Crystal record: HgMnSSe (Cm)

This crystal was modelled from HgZnSSe (P3m1; itself made from ZnSe by substitution) by replacing Zn by Mn.

How was it computed?
The geometry is from PBEsol (VASP, 500 eV cutoff) under symmetry constraints. Single-point runs followed with TPSS (VASP).

Computing times, on virtual CPUs of a shared server
Method | k-points | One run
PBEsol (VASP) | 6×4×6 | 3.2 min on 4 CPUs
TPSS (VASP) | 6×4×6 | 8.4 min on 4 CPUs
One run is the wall time to compute the 8-atom cell from scratch, at fixed geometry with those k-points, plus any analysis of its bands, orbitals and charges, which differs between methods.

Spin-orbit coupling is left out of the properties listed below, though the crystal holds Hg. The formation energy's elemental references include antiferromagnetic fcc Mn and the S8 molecule. Bulk HgMnSSe was computed with one antiparallel order, which can lower its symmetry. At its relaxed geometry under PBEsol, the parallel order ends about 175 meV per magnetic atom higher, and no other order was tried.

Where are the atoms?
The crystal is monoclinic (Cm). Its 8-atom cell in POSCAR format:
HgMnSSe
1.0
0 -4.1306 0
-6.9905 0 0.002
-3.3799 2.0653 -6.7473
S Mn Se Hg
2 2 2 2
Direct
0.927 0.7444 0.854
0.427 0.2444 0.854
0.7543 0.9091 0.5086
0.2543 0.4091 0.5086
0.1944 0.1335 0.3888
0.6944 0.6335 0.3888
0.9993 0.338 0.9986
0.4993 0.838 0.9986

Mn has 1 S at 2.33 and 3 Se at 2.47 to 2.50 Å; Hg has 3 S at 2.55 and 1 Se at 2.64 Å.

What does the calculation predict?
Property | PBEsol | TPSS
Band gap (eV) | 0.10 | 0.35
Formation energy (eV/atom) | −0.260 | n/a
Volume per atom (Å³) | 24.36 | n/a

What is known of its stability?
The machine-learned potential PET-OMat-S relaxes the crystal into a higher symmetry, or very nearly so.